Relaxed structures: Ga5PAs2Sb2

Films of Ga5PAs2Sb2 with (010) faces were cut to different thicknesses. Each has the bulk's composition, and bare surfaces. Indices refer to the conventional cell of the ordered crystal (Cm). The in-plane lattice was held at the bulk's, and all atoms relaxed.

Ga5PAs2Sb2 (Cm), relaxed in r2SCAN:
{"group": "Cm", "cell": {"a": 21.335, "b": 4.108, "c": 5.806, "beta": 105.78}, "sites": [["As", "2a", 0.1981, 0.5, 0.9461], ["As", "2a", 0.4015, 0.5, 0.1543], ["Ga", "2a", 0.0033, 0, 0.0283], ["Ga", "2a", 0.1064, 0.5, 0.5802], ["Ga", "2a", 0.19, 0, 0.1788], ["Ga", "2a", 0.3004, 0.5, 0.8243], ["Ga", "2a", 0.3998, 0, 0.3898], ["P", "2a", 0.1005, 0, 0.349], ["Sb", "2a", 0.0042, 0.5, 0.7539], ["Sb", "2a", 0.2955, 0, 0.5454]]}

Ga5PAs2Sb2 (Cm), relaxed in PBEsol:
{"group": "Cm", "cell": {"a": 21.276, "b": 4.098, "c": 5.788, "beta": 105.77}, "sites": [["As", "2a", 0.0984, 0, 0.8452], ["As", "2a", 0.3018, 0, 0.0539], ["Ga", "2a", 0.1002, 0.5, 0.6095], ["Ga", "2a", 0.1994, 0, 0.1753], ["Ga", "2a", 0.3103, 0.5, 0.8221], ["Ga", "2a", 0.3934, 0, 0.4206], ["Ga", "2a", 0.4966, 0.5, 0.9715], ["P", "2a", 0.3995, 0.5, 0.6506], ["Sb", "2a", 0.2048, 0.5, 0.4552], ["Sb", "2a", 0.4955, 0, 0.246]]}

Ga5PAs2Sb2 (Cm), relaxed in HSE06:
{"group": "Cm", "cell": {"a": 21.375, "b": 4.115, "c": 5.818, "beta": 105.78}, "sites": [["As", "2a", 0.1981, 0.5, 0.9461], ["As", "2a", 0.4015, 0.5, 0.1543], ["Ga", "2a", 0.0033, 0, 0.0279], ["Ga", "2a", 0.1063, 0.5, 0.5802], ["Ga", "2a", 0.1901, 0, 0.1791], ["Ga", "2a", 0.3005, 0.5, 0.824], ["Ga", "2a", 0.3998, 0, 0.3901], ["P", "2a", 0.1006, 0, 0.3491], ["Sb", "2a", 0.0042, 0.5, 0.7538], ["Sb", "2a", 0.2956, 0, 0.5454]]}

The (010) surface of Ga5PAs2Sb2 (Cm), 4.1 Å film, relaxed in r2SCAN:
20
Lattice="20.5398 0.0022 0 -0.0014 5.8089 0 0 0 15.0496" pbc="T T F"
Sb 0.087 1.681 5.877
Sb 16.29 1.677 5.935
As 4.215 1.674 6.365
As 8.256 1.649 6.533
P 12.236 1.68 6.609
Ga 18.471 2.746 6.954
Ga 2.165 2.743 7.098
Ga 14.23 2.707 7.22
Ga 6.203 2.615 7.426
Ga 10.282 2.605 7.499
Ga 0.011 5.508 7.55
Ga 16.472 5.521 7.623
Ga 3.96 5.611 7.829
Ga 12.434 5.649 7.952
Ga 8.2 5.649 8.096
P 1.965 4.584 8.44
As 18.525 4.555 8.516
As 14.484 4.579 8.684
Sb 6.02 4.581 9.114
Sb 10.356 4.587 9.172

The (010) surface of Ga5PAs2Sb2 (Cm), 4.1 Å film, relaxed in PBEsol:
20
Lattice="20.4894 0.0016 0 -0.0015 5.7876 0 0 0 15.0496" pbc="T T F"
Sb 0.082 1.68 5.898
Sb 16.256 1.677 5.951
As 4.201 1.671 6.34
As 8.236 1.65 6.484
P 12.209 1.676 6.573
Ga 18.424 2.732 6.999
Ga 2.161 2.731 7.121
Ga 14.192 2.694 7.235
Ga 6.191 2.599 7.416
Ga 10.256 2.588 7.484
Ga 0.01 5.481 7.566
Ga 16.435 5.493 7.633
Ga 3.947 5.587 7.814
Ga 12.405 5.626 7.928
Ga 8.179 5.625 8.05
P 1.963 4.569 8.476
As 18.48 4.544 8.566
As 14.444 4.566 8.709
Sb 6.01 4.57 9.098
Sb 10.326 4.575 9.151

The (010) surface of Ga5PAs2Sb2 (Cm), 4.1 Å film, relaxed in HSE06:
20
Lattice="20.5867 0.001 0 -0.0017 5.8108 0 0 0 15.0496" pbc="T T F"
Sb 0.086 1.68 5.87
Sb 16.328 1.676 5.929
As 4.223 1.673 6.352
As 8.275 1.648 6.523
P 12.265 1.678 6.595
Ga 18.513 2.745 6.95
Ga 2.168 2.747 7.092
Ga 14.263 2.71 7.215
Ga 6.215 2.618 7.421
Ga 10.307 2.607 7.495
Ga 0.013 5.512 7.555
Ga 16.508 5.524 7.628
Ga 3.969 5.615 7.834
Ga 12.461 5.653 7.957
Ga 8.219 5.65 8.099
P 1.971 4.583 8.454
As 18.567 4.554 8.526
As 14.516 4.579 8.697
Sb 6.034 4.58 9.12
Sb 10.379 4.586 9.179

The (010) surface of Ga5PAs2Sb2 (Cm), 6.1 Å film, relaxed in r2SCAN:
30
Lattice="20.5398 0.0022 0 -0.0014 5.8089 0 0 0 17.0961" pbc="T T F"
Sb 16.323 1.408 6.143
Sb 0.1 1.416 6.167
As 8.252 1.399 6.253
As 4.122 1.453 6.332
P 12.288 1.477 6.423
Ga 6.216 2.585 6.84
Ga 10.284 2.588 6.845
Ga 14.184 2.735 6.909
Ga 18.474 2.724 6.886
Ga 2.198 2.799 6.944
Ga 0.077 0.11 8.548
Ga 16.425 0.148 8.547
Ga 3.95 0.286 8.548
Ga 8.216 0.402 8.548
Ga 12.415 0.368 8.547
As 18.504 4.534 8.547
P 2.082 4.556 8.548
Sb 6.13 4.584 8.548
Sb 10.297 4.59 8.548
As 14.334 4.574 8.547
Ga 14.184 2.735 10.186
Ga 18.473 2.724 10.209
Ga 2.198 2.799 10.153
Ga 6.216 2.585 10.256
Ga 10.285 2.588 10.251
P 12.289 1.477 10.672
As 8.252 1.399 10.843
As 4.122 1.453 10.764
Sb 0.1 1.417 10.929
Sb 16.323 1.408 10.951

The (010) surface of Ga5PAs2Sb2 (Cm), 6.1 Å film, relaxed in PBEsol:
30
Lattice="20.4894 0.0016 0 -0.0015 5.7876 0 0 0 17.0961" pbc="T T F"
Sb 16.278 1.387 6.142
Sb 0.102 1.388 6.169
As 8.234 1.397 6.24
As 4.116 1.432 6.329
P 12.256 1.465 6.416
Ga 6.203 2.576 6.868
Ga 10.259 2.585 6.867
Ga 14.15 2.72 6.924
Ga 18.427 2.693 6.902
Ga 2.191 2.773 6.959
Ga 0.081 0.113 8.548
Ga 16.39 0.163 8.546
Ga 3.922 0.303 8.549
Ga 12.393 0.397 8.547
Ga 8.194 0.452 8.548
P 2.074 4.536 8.549
As 18.461 4.516 8.547
Sb 6.113 4.593 8.549
Sb 10.271 4.6 8.548
As 14.3 4.569 8.546
Ga 2.192 2.773 10.138
Ga 6.203 2.575 10.23
Ga 10.259 2.585 10.228
Ga 14.15 2.72 10.169
Ga 18.427 2.692 10.193
P 12.256 1.465 10.678
As 4.116 1.432 10.769
Sb 0.101 1.388 10.927
As 8.235 1.397 10.857
Sb 16.277 1.387 10.951

The (010) surface of Ga5PAs2Sb2 (Cm), 6.1 Å film, relaxed in HSE06:
30
Lattice="20.5867 0.001 0 -0.0017 5.8108 0 0 0 17.0961" pbc="T T F"
Sb 16.36 1.407 6.142
Sb 0.1 1.418 6.164
As 8.271 1.394 6.248
As 4.128 1.45 6.323
P 12.319 1.474 6.416
Ga 6.229 2.586 6.836
Ga 10.31 2.588 6.842
Ga 14.217 2.737 6.905
Ga 18.515 2.725 6.882
Ga 2.202 2.803 6.939
Ga 0.077 0.115 8.548
Ga 16.462 0.15 8.548
Ga 3.963 0.287 8.548
Ga 8.235 0.393 8.548
Ga 12.44 0.366 8.548
As 18.547 4.539 8.547
P 2.087 4.561 8.548
Sb 6.143 4.584 8.548
Sb 10.321 4.589 8.548
As 14.366 4.577 8.548
Ga 14.218 2.737 10.191
Ga 18.515 2.726 10.214
Ga 2.201 2.802 10.157
Ga 6.229 2.586 10.26
Ga 10.31 2.588 10.254
P 12.319 1.474 10.68
As 8.271 1.394 10.847
As 4.129 1.451 10.773
Sb 0.1 1.418 10.932
Sb 16.36 1.407 10.954

The (010) surface of Ga5PAs2Sb2 (Cm), 8.2 Å film, relaxed in r2SCAN:
40
Lattice="20.5398 0.0022 0 -0.0014 5.8089 0 0 0 19.1426" pbc="T T F"
Sb 16.288 1.447 6.03
Sb 0.125 1.46 6.041
As 4.138 1.439 6.343
As 8.26 1.353 6.332
P 12.275 1.444 6.492
Ga 18.47 2.648 6.892
Ga 6.228 2.516 6.973
Ga 10.278 2.527 7.002
Ga 2.212 2.745 7.023
Ga 14.169 2.684 7.006
Ga 0.069 0.009 8.29
Ga 16.428 0.037 8.3
Ga 3.959 0.189 8.469
Ga 12.417 0.275 8.544
As 18.505 4.491 8.481
Ga 8.215 0.258 8.55
P 2.072 4.516 8.563
As 14.343 4.517 8.593
Sb 6.116 4.487 8.658
Sb 10.315 4.494 8.688
Sb 0.046 1.589 10.454
As 4.074 1.611 10.55
Sb 16.386 1.584 10.484
P 12.343 1.613 10.579
Ga 2.147 3.179 10.598
Ga 18.484 3.163 10.592
As 8.236 1.585 10.661
Ga 14.228 3.094 10.673
Ga 6.157 2.941 10.842
Ga 10.338 2.914 10.852
Ga 0.007 5.43 12.14
Ga 3.898 5.588 12.136
Ga 12.481 5.651 12.119
Ga 16.497 5.422 12.169
Ga 8.199 5.552 12.25
P 2.004 4.347 12.65
As 14.408 4.345 12.799
As 18.529 4.258 12.81
Sb 6.018 4.351 13.112
Sb 10.394 4.366 13.101

The (010) surface of Ga5PAs2Sb2 (Cm), 8.2 Å film, relaxed in PBEsol:
40
Lattice="20.4894 0.0016 0 -0.0015 5.7876 0 0 0 19.1426" pbc="T T F"
Sb 16.244 1.439 6.034
Sb 0.129 1.451 6.048
As 8.242 1.34 6.321
As 4.127 1.427 6.335
P 12.244 1.429 6.481
Ga 18.424 2.62 6.92
Ga 6.214 2.499 6.994
Ga 10.253 2.512 7.023
Ga 14.132 2.666 7.03
Ga 2.207 2.726 7.052
Ga 0.069 0.013 8.291
Ga 16.392 0.043 8.3
Ga 3.944 0.198 8.468
Ga 8.193 0.266 8.545
Ga 12.39 0.287 8.545
As 18.462 4.478 8.492
P 2.065 4.508 8.574
As 14.309 4.509 8.603
Sb 6.096 4.477 8.667
Sb 10.292 4.485 8.698
Sb 0.048 1.591 10.445
As 4.065 1.614 10.539
Sb 16.342 1.585 10.475
As 8.218 1.584 10.65
P 12.311 1.614 10.568
Ga 2.144 3.18 10.597
Ga 18.437 3.161 10.597
Ga 14.188 3.092 10.674
Ga 6.146 2.936 10.842
Ga 10.313 2.907 10.851
Ga 0.008 5.405 12.12
Ga 16.458 5.394 12.148
Ga 3.886 5.559 12.112
Ga 12.451 5.62 12.09
Ga 8.178 5.513 12.221
P 1.999 4.322 12.661
As 18.486 4.235 12.821
As 14.371 4.322 12.807
Sb 5.998 4.332 13.108
Sb 10.372 4.345 13.094

The (010) surface of Ga5PAs2Sb2 (Cm), 8.2 Å film, relaxed in HSE06:
40
Lattice="20.5867 0.001 0 -0.0017 5.8108 0 0 0 19.1426" pbc="T T F"
Sb 16.324 1.448 6.018
Sb 0.126 1.461 6.027
As 4.147 1.439 6.327
As 8.28 1.354 6.324
P 12.303 1.443 6.48
Ga 18.512 2.646 6.884
Ga 6.241 2.519 6.973
Ga 10.303 2.529 7.004
Ga 2.215 2.744 7.018
Ga 14.202 2.684 7.003
Ga 0.07 0.01 8.275
Ga 16.464 0.036 8.288
Ga 3.971 0.188 8.459
Ga 8.234 0.255 8.546
Ga 12.443 0.275 8.539
As 18.547 4.491 8.481
P 2.077 4.518 8.563
As 14.375 4.518 8.597
Sb 6.13 4.488 8.668
Sb 10.339 4.495 8.699
Sb 0.046 1.589 10.443
As 4.082 1.612 10.545
Sb 16.424 1.583 10.474
P 12.371 1.613 10.579
Ga 2.149 3.18 10.603
Ga 18.527 3.161 10.596
As 8.255 1.585 10.661
Ga 14.264 3.094 10.683
Ga 6.17 2.941 10.854
Ga 10.362 2.916 10.867
Ga 0.009 5.434 12.138
Ga 3.908 5.589 12.139
Ga 12.508 5.65 12.124
Ga 16.534 5.425 12.169
Ga 8.218 5.55 12.258
P 2.009 4.348 12.662
As 14.44 4.345 12.815
As 18.572 4.26 12.818
Sb 6.03 4.352 13.125
Sb 10.418 4.367 13.115
